Relaxed structures: AgTlSe2

Biaxial strain was applied to AgTlSe2 in the (100) plane. Positive strain is tensile. The atoms and the rest of the lattice relaxed, so that the only stress is the imposed one.

AgTlSe2 (I-42d), relaxed in BEEF-vdW (VASP):
{"group": "I-42d", "cell": {"a": 6.314, "c": 12.591}, "sites": [["Ag", "4a", 0, 0, 0], ["Se", "8d", 0.2414, 0.75, 0.125], ["Tl", "4b", 0, 0, 0.5]]}

AgTlSe2 (I-42d), relaxed in CAM-B3LYP (our DFT code):
{"group": "I-42d", "cell": {"a": 6.228, "c": 12.199}, "sites": [["Ag", "4a", 0, 0, 0], ["Se", "8d", 0.2456, 0.75, 0.625], ["Tl", "4b", 0, 0, 0.5]]}

AgTlSe2 (I-42d), relaxed in AM05 (SIESTA):
{"group": "I-42d", "cell": {"a": 6.172, "c": 12.448}, "sites": [["Ag", "4a", 0, 0, 0], ["Se", "8d", 0.237, 0.75, 0.125], ["Tl", "4b", 0, 0, 0.5]]}

AgTlSe2 (I-42d), -0.75% biaxial strain in the (100) plane, relaxed in r2SCAN (our DFT code):
{"group": "I2_12_12_1", "cell": {"a": 6.13, "b": 6.247, "c": 12.179}, "sites": [["Ag", "4c", 0, 0.25, 0.6243], ["Se", "4a", 0.2412, 0.5, 0.75], ["Se", "4b", 0.25, 0.0065, 0.5], ["Tl", "4c", 0, 0.25, 0.1255]]}

AgTlSe2 (I-42d), -0.75% biaxial strain in the (100) plane, relaxed in PBEsol (our DFT code):
{"group": "I2_12_12_1", "cell": {"a": 6.049, "b": 6.165, "c": 12.138}, "sites": [["Ag", "4c", 0, 0.25, 0.6245], ["Se", "4a", 0.2353, 0.5, 0.75], ["Se", "4b", 0.25, 0.0127, 0.5], ["Tl", "4c", 0, 0.25, 0.1254]]}

AgTlSe2 (I-42d), -0.75% biaxial strain in the (100) plane, relaxed in HSE06 (our DFT code):
{"group": "I2_12_12_1", "cell": {"a": 6.146, "b": 6.258, "c": 12.134}, "sites": [["Ag", "4c", 0, 0.25, 0.6242], ["Se", "4a", 0.2481, 0.5, 0.75], ["Se", "4b", 0.25, 0.0005, 0], ["Tl", "4c", 0, 0.25, 0.1256]]}

AgTlSe2 (I-42d), -0.75% biaxial strain in the (100) plane, relaxed in CAM-B3LYP (our DFT code):
{"group": "I2_12_12_1", "cell": {"a": 6.181, "b": 6.291, "c": 12.107}, "sites": [["Ag", "4c", 0, 0.25, 0.6244], ["Se", "4a", 0.2466, 0.5, 0.25], ["Se", "4b", 0.25, 0.0051, 0], ["Tl", "4c", 0, 0.25, 0.1254]]}

AgTlSe2 (I-42d), -1.5% biaxial strain in the (100) plane, relaxed in r2SCAN (our DFT code):
{"group": "I2_12_12_1", "cell": {"a": 6.084, "b": 6.317, "c": 12.087}, "sites": [["Ag", "4c", 0, 0.25, 0.6235], ["Se", "4a", 0.2399, 0.5, 0.75], ["Se", "4b", 0.25, 0.0051, 0.5], ["Tl", "4c", 0, 0.25, 0.1262]]}

AgTlSe2 (I-42d), -1.5% biaxial strain in the (100) plane, relaxed in PBEsol (our DFT code):
{"group": "I2_12_12_1", "cell": {"a": 6.004, "b": 6.234, "c": 12.046}, "sites": [["Ag", "4c", 0, 0.25, 0.6238], ["Se", "4a", 0.234, 0.5, 0.75], ["Se", "4b", 0.25, 0.0112, 0.5], ["Tl", "4c", 0, 0.25, 0.126]]}

AgTlSe2 (I-42d), -1.5% biaxial strain in the (100) plane, relaxed in HSE06 (our DFT code):
{"group": "I2_12_12_1", "cell": {"a": 6.1, "b": 6.324, "c": 12.043}, "sites": [["Ag", "4c", 0, 0.25, 0.6234], ["Se", "4a", 0.2469, 0.5, 0.75], ["Se", "4b", 0.25, 0.0015, 0], ["Tl", "4c", 0, 0.25, 0.1262]]}

AgTlSe2 (I-42d), -1.5% biaxial strain in the (100) plane, relaxed in CAM-B3LYP (our DFT code):
{"group": "I2_12_12_1", "cell": {"a": 6.134, "b": 6.353, "c": 12.016}, "sites": [["Ag", "4c", 0, 0.25, 0.6235], ["Se", "4a", 0.248, 0.5, 0.25], ["Se", "4b", 0.25, 0.0062, 0], ["Tl", "4c", 0, 0.25, 0.1261]]}

AgTlSe2 (I-42d), -2.25% biaxial strain in the (100) plane, relaxed in r2SCAN (our DFT code):
{"group": "I2_12_12_1", "cell": {"a": 6.038, "b": 6.386, "c": 11.995}, "sites": [["Ag", "4c", 0, 0.25, 0.6226], ["Se", "4a", 0.2386, 0.5, 0.75], ["Se", "4b", 0.25, 0.0037, 0.5], ["Tl", "4c", 0, 0.25, 0.1269]]}

AgTlSe2 (I-42d), -2.25% biaxial strain in the (100) plane, relaxed in PBEsol (our DFT code):
{"group": "I2_12_12_1", "cell": {"a": 5.958, "b": 6.303, "c": 11.955}, "sites": [["Ag", "4c", 0, 0.25, 0.6231], ["Se", "4a", 0.2328, 0.5, 0.75], ["Se", "4b", 0.25, 0.0098, 0.5], ["Tl", "4c", 0, 0.25, 0.1266]]}

AgTlSe2 (I-42d), -2.25% biaxial strain in the (100) plane, relaxed in BEEF-vdW (VASP):
{"group": "I2_12_12_1", "cell": {"a": 6.172, "b": 6.52, "c": 12.308}, "sites": [["Ag", "4c", 0, 0.25, 0.6228], ["Se", "4a", 0.238, 0.5, 0.75], ["Se", "4b", 0.25, 0.0046, 0.5], ["Tl", "4c", 0, 0.25, 0.1268]]}

AgTlSe2 (I-42d), -2.25% biaxial strain in the (100) plane, relaxed in HSE06 (our DFT code):
{"group": "I2_12_12_1", "cell": {"a": 6.053, "b": 6.389, "c": 11.951}, "sites": [["Ag", "4c", 0, 0.25, 0.6224], ["Se", "4a", 0.2455, 0.5, 0.75], ["Se", "4b", 0.25, 0.0028, 0], ["Tl", "4c", 0, 0.25, 0.1269]]}

AgTlSe2 (I-42d), -2.25% biaxial strain in the (100) plane, relaxed in CAM-B3LYP (our DFT code):
{"group": "I2_12_12_1", "cell": {"a": 6.087, "b": 6.416, "c": 11.924}, "sites": [["Ag", "4c", 0, 0.25, 0.6225], ["Se", "4a", 0.2493, 0.5, 0.25], ["Se", "4b", 0.25, 0.0072, 0], ["Tl", "4c", 0, 0.25, 0.1268]]}

AgTlSe2 (I-42d), -2.25% biaxial strain in the (100) plane, relaxed in AM05 (SIESTA):
{"group": "I2_12_12_1", "cell": {"a": 6.033, "b": 6.38, "c": 12.17}, "sites": [["Ag", "4c", 0, 0.25, 0.6226], ["Se", "4a", 0.233, 0.5, 0.75], ["Se", "4b", 0.25, 0.0082, 0.5], ["Tl", "4c", 0, 0.25, 0.127]]}

AgTlSe2 (I-42d), -2.25% biaxial strain in the (100) plane, other dimensions held, relaxed in r2SCAN (our DFT code):
{"group": "I2_12_12_1", "cell": {"a": 6.038, "b": 6.177, "c": 11.995}, "sites": [["Ag", "4c", 0, 0.25, 0.6239], ["Se", "4a", 0.2392, 0.5, 0.75], ["Se", "4b", 0.25, 0.0072, 0.5], ["Tl", "4c", 0, 0.25, 0.1259]]}

AgTlSe2 (I-42d), -2.25% biaxial strain in the (100) plane, other dimensions held, relaxed in PBEsol (our DFT code):
{"group": "I2_12_12_1", "cell": {"a": 5.958, "b": 6.095, "c": 11.955}, "sites": [["Ag", "4c", 0, 0.25, 0.6241], ["Se", "4a", 0.2339, 0.5, 0.75], ["Se", "4b", 0.25, 0.0127, 0.5], ["Tl", "4c", 0, 0.25, 0.1258]]}

AgTlSe2 (I-42d), -2.25% biaxial strain in the (100) plane, other dimensions held, relaxed in HSE06 (our DFT code):
{"group": "I2_12_12_1", "cell": {"a": 6.053, "b": 6.193, "c": 11.951}, "sites": [["Ag", "4c", 0, 0.25, 0.6238], ["Se", "4a", 0.2455, 0.5, 0.75], ["Se", "4b", 0.25, 0.0011, 0.5], ["Tl", "4c", 0, 0.25, 0.1259]]}

AgTlSe2 (I-42d), -2.25% biaxial strain in the (100) plane, other dimensions held, relaxed in CAM-B3LYP (our DFT code):
{"group": "I2_12_12_1", "cell": {"a": 6.087, "b": 6.228, "c": 11.924}, "sites": [["Ag", "4c", 0, 0.25, 0.6239], ["Se", "4a", 0.2497, 0.5, 0.25], ["Se", "4b", 0.25, 0.0033, 0], ["Tl", "4c", 0, 0.25, 0.1258]]}
